Relaxed structures: MgCdSTe

The amount of Al in strained MgCdSTe was varied, by putting it in place of one Cd atom in cells of 36 and 16 atoms. In each cell the atoms and the lattice normal to the strained plane relaxed.

MgCdSTe (Cm), under -0.5% of biaxial strain in the (11-20) plane (on the ordered crystal's own axes), relaxed in PBE (VASP):
{"group": "Cm", "cell": {"a": 7.495, "b": 4.368, "c": 7.576, "beta": 109.25}, "sites": [["Cd", "2a", 0.4893, 0.5, 0.9699], ["Mg", "2a", 0.01, 0.5, 0.5313], ["S", "2a", 0.3707, 0.5, 0.6111], ["Te", "2a", 0.38, 0, 0.1377]]}

Al substituting for Cd in MgCdSTe (Cm), under -0.5% of biaxial strain in the (11-20) plane (on the ordered crystal's own axes), 11.1% Al, relaxed in PBE (VASP):
36
Lattice="-6.3405 -3.538 -6.5323 -6.3405 -3.538 6.5323 -10.048 7.0759 0" pbc="T T T"
Te -7.575 -2.697 -4.459
S -12.526 0.895 -4.35
Cd -14.96 0.087 -4.304
Mg -12.877 3.405 -4.316
Cd -13.674 -3.411 -2.173
S -11.232 -2.619 -2.205
Mg -11.574 -0.074 -2.177
Te -16.568 0.844 -2.152
Te -8.907 0.852 -2.173
Cd -16.172 3.602 -2.157
S -13.75 4.453 -2.162
Mg -3.976 -0.085 -2.149
Mg -10.403 -3.598 0
Te -15.248 -2.669 0
Te -7.721 -2.7 0
Al -22.561 0.066 0
Cd -14.933 0.108 0
Cd -7.341 0.076 0
S -20.375 0.814 0
S -12.497 0.942 0
S -4.913 0.911 0
Mg -12.808 3.476 0
Mg -5.235 3.457 0
Te -10.114 4.533 0
Mg -3.976 -0.085 2.149
Cd -13.674 -3.411 2.173
S -11.232 -2.619 2.205
Mg -11.574 -0.074 2.177
Te -16.568 0.844 2.152
Te -8.907 0.852 2.173
Cd -16.172 3.602 2.157
S -13.75 4.453 2.162
Cd -14.96 0.087 4.304
Mg -12.877 3.405 4.316
S -12.526 0.895 4.35
Te -7.575 -2.697 4.459

Al substituting for Cd in MgCdSTe (Cm), under -0.5% of biaxial strain in the (11-20) plane (on the ordered crystal's own axes), 25% Al, relaxed in PBE (VASP):
{"group": "R3m", "cell": {"a": 8.655, "c": 21.458}, "sites": [["Al", "3a", 0, 0, 0.0108], ["Cd", "9b", 0.1677, 0.3354, 0.3448], ["Mg", "3a", 0, 0, 0.4888], ["Mg", "9b", 0.003, 0.5015, 0.4885], ["S", "3a", 0, 0, 0.1213], ["S", "9b", 0, 0.5, 0.1308], ["Te", "3a", 0, 0, 0.6198], ["Te", "9b", 0.0129, 0.5065, 0.6223]]}
